Relaxed structures: ZnS

Shear strain was applied to ZnS between [1-100] and [0001]. The strain is the decrease of the right angle between them, in hundredths of a radian. Only the atoms relaxed in the strained cells.

ZnS (P63mc), +1.12% shear strain between [1-100] and [0001], relaxed in PBE (GPAW):
{"group": "Cm", "cell": {"a": 6.662, "b": 3.846, "c": 43.991, "beta": 90.64}, "sites": [["S", "2a", 0.1661, 0.5, 0.625], ["S", "2a", 0.1662, 0.5, 0.2679], ["S", "2a", 0.1662, 0.5, 0.0536], ["S", "2a", 0.1662, 0.5, 0.8393], ["S", "2a", 0.1663, 0.5, 0.4821], ["S", "2a", 0.3327, 0, 0.5536], ["S", "2a", 0.3328, 0, 0.125], ["S", "2a", 0.3329, 0, 0.7679], ["S", "2a", 0.3329, 0, 0.3393], ["S", "2a", 0.333, 0, 0.9821], ["S", "2a", 0.4995, 0.5, 0.6964], ["S", "2a", 0.4995, 0.5, 0.1964], ["S", "2a", 0.4996, 0.5, 0.4107], ["S", "2a", 0.4996, 0.5, 0.9107], ["Zn", "2a", 0.0003, 0, 0.6429], ["Zn", "2a", 0.0004, 0, 0.1429], ["Zn", "2a", 0.0005, 0, 0.3571], ["Zn", "2a", 0.0005, 0, 0.8571], ["Zn", "2a", 0.1671, 0.5, 0.5715], ["Zn", "2a", 0.1671, 0.5, 0.2143], ["Zn", "2a", 0.1671, 0.5, 0.7857], ["Zn", "2a", 0.1672, 0.5, 0.4285], ["Zn", "2a", 0.1672, 0.5, 0], ["Zn", "2a", 0.3337, 0, 0.7143], ["Zn", "2a", 0.3338, 0, 0.2857], ["Zn", "2a", 0.3338, 0, 0.5], ["Zn", "2a", 0.3339, 0, 0.0715], ["Zn", "2a", 0.3339, 0, 0.9285]]}

ZnS (P63mc), +2.25% shear strain between [1-100] and [0001], relaxed in PBE (GPAW):
{"group": "Cm", "cell": {"a": 6.662, "b": 3.846, "c": 43.993, "beta": 91.29}, "sites": [["S", "2a", 0.1654, 0.5, 0.625], ["S", "2a", 0.1658, 0.5, 0.2679], ["S", "2a", 0.1658, 0.5, 0.4821], ["S", "2a", 0.1658, 0.5, 0.8393], ["S", "2a", 0.1659, 0.5, 0.0536], ["S", "2a", 0.332, 0, 0.5536], ["S", "2a", 0.3324, 0, 0.7679], ["S", "2a", 0.3324, 0, 0.125], ["S", "2a", 0.3325, 0, 0.3393], ["S", "2a", 0.3327, 0, 0.9821], ["S", "2a", 0.4989, 0.5, 0.6964], ["S", "2a", 0.4991, 0.5, 0.1964], ["S", "2a", 0.4992, 0.5, 0.4107], ["S", "2a", 0.4993, 0.5, 0.9107], ["Zn", "2a", 0.0006, 0, 0.6429], ["Zn", "2a", 0.0009, 0, 0.1429], ["Zn", "2a", 0.0009, 0, 0.3571], ["Zn", "2a", 0.001, 0, 0.8571], ["Zn", "2a", 0.1673, 0.5, 0.5715], ["Zn", "2a", 0.1675, 0.5, 0.2143], ["Zn", "2a", 0.1676, 0.5, 0.7857], ["Zn", "2a", 0.1676, 0.5, 0.4285], ["Zn", "2a", 0.1679, 0.5, 0], ["Zn", "2a", 0.3341, 0, 0.7143], ["Zn", "2a", 0.3342, 0, 0.5], ["Zn", "2a", 0.3342, 0, 0.2857], ["Zn", "2a", 0.3345, 0, 0.9285], ["Zn", "2a", 0.3345, 0, 0.0715]]}

ZnS (P63mc), +3.38% shear strain between [1-100] and [0001], relaxed in PBE (GPAW):
{"group": "Cm", "cell": {"a": 6.663, "b": 3.846, "c": 43.996, "beta": 91.94}, "sites": [["S", "2a", 0.1647, 0.5, 0.625], ["S", "2a", 0.1652, 0.5, 0.4821], ["S", "2a", 0.1653, 0.5, 0.2678], ["S", "2a", 0.1654, 0.5, 0.8393], ["S", "2a", 0.1658, 0.5, 0.0536], ["S", "2a", 0.331, 0, 0.5536], ["S", "2a", 0.3319, 0, 0.7679], ["S", "2a", 0.332, 0, 0.3392], ["S", "2a", 0.332, 0, 0.125], ["S", "2a", 0.3326, 0, 0.9821], ["S", "2a", 0.4984, 0.5, 0.6964], ["S", "2a", 0.4987, 0.5, 0.1964], ["S", "2a", 0.4987, 0.5, 0.4107], ["S", "2a", 0.499, 0.5, 0.9107], ["Zn", "2a", 0.0009, 0, 0.6429], ["Zn", "2a", 0.0014, 0, 0.1429], ["Zn", "2a", 0.0014, 0, 0.3571], ["Zn", "2a", 0.0015, 0, 0.8571], ["Zn", "2a", 0.1674, 0.5, 0.5715], ["Zn", "2a", 0.168, 0.5, 0.2143], ["Zn", "2a", 0.168, 0.5, 0.7857], ["Zn", "2a", 0.1681, 0.5, 0.4285], ["Zn", "2a", 0.1686, 0.5, 0], ["Zn", "2a", 0.3344, 0, 0.5], ["Zn", "2a", 0.3345, 0, 0.7143], ["Zn", "2a", 0.3347, 0, 0.2857], ["Zn", "2a", 0.3351, 0, 0.9285], ["Zn", "2a", 0.3354, 0, 0.0715]]}
